Relaxed structures: CaMg2NSb

In CaMg2NSb, every Sb atom was replaced by P, As or Bi. Each began in the structure of CaMg2NSb, and the atoms and the lattice relaxed within its symmetry.

CaMg2NSb (P4/mmm), relaxed in PBEsol (VASP):
{"group": "P4/mmm", "cell": {"a": 4.375, "c": 4.788}, "sites": [["Ca", "1a", 0, 0, 0], ["Mg", "2e", 0, 0.5, 0.5], ["N", "1b", 0, 0, 0.5], ["Sb", "1c", 0.5, 0.5, 0]]}

CaMg2NSb (P4/mmm), relaxed in LDA (Quantum ESPRESSO):
{"group": "P4/mmm", "cell": {"a": 4.322, "c": 4.725}, "sites": [["Ca", "1a", 0, 0, 0], ["Mg", "2e", 0, 0.5, 0.5], ["N", "1b", 0, 0, 0.5], ["Sb", "1c", 0.5, 0.5, 0]]}

CaMg2NSb (P4/mmm), relaxed in r2SCAN+D3(BJ) (GPAW):
{"group": "P4/mmm", "cell": {"a": 4.369, "c": 4.792}, "sites": [["Ca", "1a", 0, 0, 0], ["Mg", "2e", 0, 0.5, 0.5], ["N", "1b", 0, 0, 0.5], ["Sb", "1c", 0.5, 0.5, 0]]}

CaMg2NP (P4/mmm), unstable to distortion according to a learned potential, relaxed in PBEsol (VASP):
{"group": "P4/mmm", "cell": {"a": 4.174, "c": 4.694}, "sites": [["Ca", "1a", 0, 0, 0], ["Mg", "2e", 0, 0.5, 0.5], ["N", "1b", 0, 0, 0.5], ["P", "1c", 0.5, 0.5, 0]]}

CaMg2NP (P4/mmm), unstable to distortion according to a learned potential, relaxed in LDA (Quantum ESPRESSO):
{"group": "P4/mmm", "cell": {"a": 4.129, "c": 4.636}, "sites": [["Ca", "1a", 0, 0, 0], ["Mg", "2e", 0, 0.5, 0.5], ["N", "1b", 0, 0, 0.5], ["P", "1c", 0.5, 0.5, 0]]}

CaMg2NP (P4/mmm), unstable to distortion according to a learned potential, relaxed in r2SCAN+D3(BJ) (GPAW):
{"group": "P4/mmm", "cell": {"a": 4.168, "c": 4.697}, "sites": [["Ca", "1a", 0, 0, 0], ["Mg", "2e", 0, 0.5, 0.5], ["N", "1b", 0, 0, 0.5], ["P", "1c", 0.5, 0.5, 0]]}

CaMg2NAs (P4/mmm), unstable to distortion according to a learned potential, relaxed in PBEsol (VASP):
{"group": "P4/mmm", "cell": {"a": 4.228, "c": 4.735}, "sites": [["As", "1c", 0.5, 0.5, 0], ["Ca", "1a", 0, 0, 0], ["Mg", "2e", 0, 0.5, 0.5], ["N", "1b", 0, 0, 0.5]]}

CaMg2NAs (P4/mmm), unstable to distortion according to a learned potential, relaxed in LDA (Quantum ESPRESSO):
{"group": "P4/mmm", "cell": {"a": 4.18, "c": 4.669}, "sites": [["As", "1c", 0.5, 0.5, 0], ["Ca", "1a", 0, 0, 0], ["Mg", "2e", 0, 0.5, 0.5], ["N", "1b", 0, 0, 0.5]]}

CaMg2NAs (P4/mmm), unstable to distortion according to a learned potential, relaxed in r2SCAN+D3(BJ) (GPAW):
{"group": "P4/mmm", "cell": {"a": 4.219, "c": 4.728}, "sites": [["As", "1c", 0.5, 0.5, 0], ["Ca", "1a", 0, 0, 0], ["Mg", "2e", 0, 0.5, 0.5], ["N", "1b", 0, 0, 0.5]]}

CaMg2NBi (P4/mmm), relaxed in PBEsol (VASP):
{"group": "P4/mmm", "cell": {"a": 4.423, "c": 4.836}, "sites": [["Bi", "1c", 0.5, 0.5, 0], ["Ca", "1a", 0, 0, 0], ["Mg", "2e", 0, 0.5, 0.5], ["N", "1b", 0, 0, 0.5]]}

CaMg2NBi (P4/mmm), relaxed in LDA (Quantum ESPRESSO):
{"group": "P4/mmm", "cell": {"a": 4.37, "c": 4.773}, "sites": [["Bi", "1c", 0.5, 0.5, 0], ["Ca", "1a", 0, 0, 0], ["Mg", "2e", 0, 0.5, 0.5], ["N", "1b", 0, 0, 0.5]]}

CaMg2NBi (P4/mmm), relaxed in r2SCAN+D3(BJ) (GPAW):
{"group": "P4/mmm", "cell": {"a": 4.418, "c": 4.83}, "sites": [["Bi", "1c", 0.5, 0.5, 0], ["Ca", "1a", 0, 0, 0], ["Mg", "2e", 0, 0.5, 0.5], ["N", "1b", 0, 0, 0.5]]}

CaMg2NBi (P4/mmm), held on the lattice of CaMg2NSb, relaxed in r2SCAN (VASP):
{"group": "P4/mmm", "cell": {"a": 4.389, "c": 4.828}, "sites": [["Bi", "1c", 0.5, 0.5, 0], ["Ca", "1a", 0, 0, 0], ["Mg", "2e", 0, 0.5, 0.5], ["N", "1b", 0, 0, 0.5]]}

CaMg2NBi (P4/mmm), held on the lattice of CaMg2NSb, relaxed in PBEsol (VASP):
{"group": "P4/mmm", "cell": {"a": 4.375, "c": 4.788}, "sites": [["Bi", "1c", 0.5, 0.5, 0], ["Ca", "1a", 0, 0, 0], ["Mg", "2e", 0, 0.5, 0.5], ["N", "1b", 0, 0, 0.5]]}

CaMg2NBi (P4/mmm), held on the lattice of CaMg2NSb, relaxed in LDA (Quantum ESPRESSO):
{"group": "P4/mmm", "cell": {"a": 4.322, "c": 4.725}, "sites": [["Bi", "1c", 0.5, 0.5, 0], ["Ca", "1a", 0, 0, 0], ["Mg", "2e", 0, 0.5, 0.5], ["N", "1b", 0, 0, 0.5]]}

CaMg2NBi (P4/mmm), held on the lattice of CaMg2NSb, relaxed in r2SCAN+D3(BJ) (GPAW):
{"group": "P4/mmm", "cell": {"a": 4.369, "c": 4.792}, "sites": [["Bi", "1c", 0.5, 0.5, 0], ["Ca", "1a", 0, 0, 0], ["Mg", "2e", 0, 0.5, 0.5], ["N", "1b", 0, 0, 0.5]]}
